Relaxed structures: Hg3S2Te

The S and Te atoms of Hg3S2Te were arranged in different patterns on the sites that they share. All patterns used one cell of 12 atoms with 6 of these sites, and the atoms and the lattice relaxed.

Hg3S2Te (C2), C2 order with 27% unlike pairs, relaxed in PBE+D3(BJ) (VASP):
{"group": "C2", "cell": {"a": 7.684, "b": 4.227, "c": 9.711, "beta": 92.1}, "sites": [["Hg", "2a", 0, 0.2948, 0], ["Hg", "4c", 0.1626, 0.8464, 0.3191], ["S", "4c", 0.2431, 0.2741, 0.1605], ["Te", "2b", 0, 0.4641, 0.5]]}

Hg3S2Te (C2), C2 order with 27% unlike pairs, relaxed in LDA (SIESTA):
{"group": "C2", "cell": {"a": 7.266, "b": 4.083, "c": 9.625, "beta": 90.27}, "sites": [["Hg", "2a", 0, 0.3441, 0], ["Hg", "4c", 0.1752, 0.8298, 0.313], ["S", "4c", 0.2327, 0.7856, 0.845], ["Te", "2b", 0, 0.4251, 0.5]]}

Hg3S2Te (C2), P1 order with 27% unlike pairs, relaxed in PBE+D3(BJ) (VASP):
{"group": "C2", "cell": {"a": 7.683, "b": 4.227, "c": 9.711, "beta": 92.1}, "sites": [["Hg", "2b", 0, 0.2948, 0.5], ["Hg", "4c", 0.1626, 0.8465, 0.8191], ["S", "4c", 0.2431, 0.2741, 0.6605], ["Te", "2a", 0, 0.4641, 0]]}

Hg3S2Te (C2), P1 order with 27% unlike pairs, relaxed in LDA (SIESTA):
{"group": "C2", "cell": {"a": 7.266, "b": 4.083, "c": 9.625, "beta": 90.27}, "sites": [["Hg", "2b", 0, 0.3442, 0.5], ["Hg", "4c", 0.1751, 0.8297, 0.8129], ["S", "4c", 0.2327, 0.7856, 0.345], ["Te", "2a", 0, 0.4251, 0]]}

Hg3S2Te (C2), P1 order with 13% unlike pairs, relaxed in LDA (SIESTA):
{"group": "C2", "cell": {"a": 6.996, "b": 4.114, "c": 19.477, "beta": 90.09}, "sites": [["Hg", "2a", 0, 0.6772, 0], ["Hg", "2b", 0, 0.6614, 0.5], ["Hg", "4c", 0.1683, 0.1776, 0.3447], ["Hg", "4c", 0.1766, 0.1654, 0.8123], ["S", "4c", 0.002, 0.552, 0.2657], ["S", "4c", 0.2254, 0.2384, 0.5782], ["Te", "4c", 0.1899, 0.1973, 0.0936]]}

Hg3S2Te (C2), C2 order with 13% unlike pairs, relaxed in PBE+D3(BJ) (VASP):
{"group": "C2", "cell": {"a": 7.455, "b": 4.371, "c": 19.458, "beta": 90.6}, "sites": [["Hg", "2a", 0, 0.7392, 0], ["Hg", "2b", 0, 0.6476, 0.5], ["Hg", "4c", 0.1346, 0.1516, 0.8412], ["Hg", "4c", 0.1631, 0.1562, 0.3178], ["S", "4c", 0.0026, 0.4995, 0.2385], ["S", "4c", 0.2434, 0.7751, 0.9208], ["Te", "4c", 0.2234, 0.2243, 0.5915]]}

Hg3S2Te (C2), C2 order with 13% unlike pairs, relaxed in LDA (SIESTA):
{"group": "C2", "cell": {"a": 6.995, "b": 4.112, "c": 19.479, "beta": 90.1}, "sites": [["Hg", "2a", 0, 0.661, 0], ["Hg", "2b", 0, 0.6775, 0.5], ["Hg", "4c", 0.1681, 0.1774, 0.8446], ["Hg", "4c", 0.1765, 0.1654, 0.3124], ["S", "4c", 0.0016, 0.5524, 0.7658], ["S", "4c", 0.2254, 0.2381, 0.0782], ["Te", "4c", 0.1893, 0.1974, 0.5935]]}
